Relaxed structures: BSi2As

In BSi2As, every As atom was replaced by P, Sb or Bi. Each began in the structure of BSi2As, and the atoms and the lattice relaxed within its symmetry.

BSi2As (I-42d), relaxed in TPSSh (VASP):
{"group": "I-42d", "cell": {"a": 5.083, "c": 10.033}, "sites": [["As", "4b", 0, 0, 0.5], ["B", "4a", 0, 0, 0], ["Si", "8d", 0.1868, 0.75, 0.125]]}

BSi2P (I-42d), relaxed in TPSSh (VASP):
{"group": "I-42d", "cell": {"a": 4.959, "c": 9.847}, "sites": [["B", "4a", 0, 0, 0], ["P", "4b", 0, 0, 0.5], ["Si", "8d", 0.2008, 0.75, 0.125]]}

BSi2P (I-42d), held on the lattice of BSi2As, relaxed in r2SCAN (VASP):
{"group": "I-42d", "cell": {"a": 5.084, "c": 10.042}, "sites": [["B", "4a", 0, 0, 0], ["P", "4b", 0, 0, 0.5], ["Si", "8d", 0.2026, 0.75, 0.125]]}

BSi2P (I-42d), held on the lattice of BSi2As, relaxed in PBEsol (VASP):
{"group": "I-42d", "cell": {"a": 5.078, "c": 10.027}, "sites": [["B", "4a", 0, 0, 0], ["P", "4b", 0, 0, 0.5], ["Si", "8d", 0.2013, 0.75, 0.125]]}
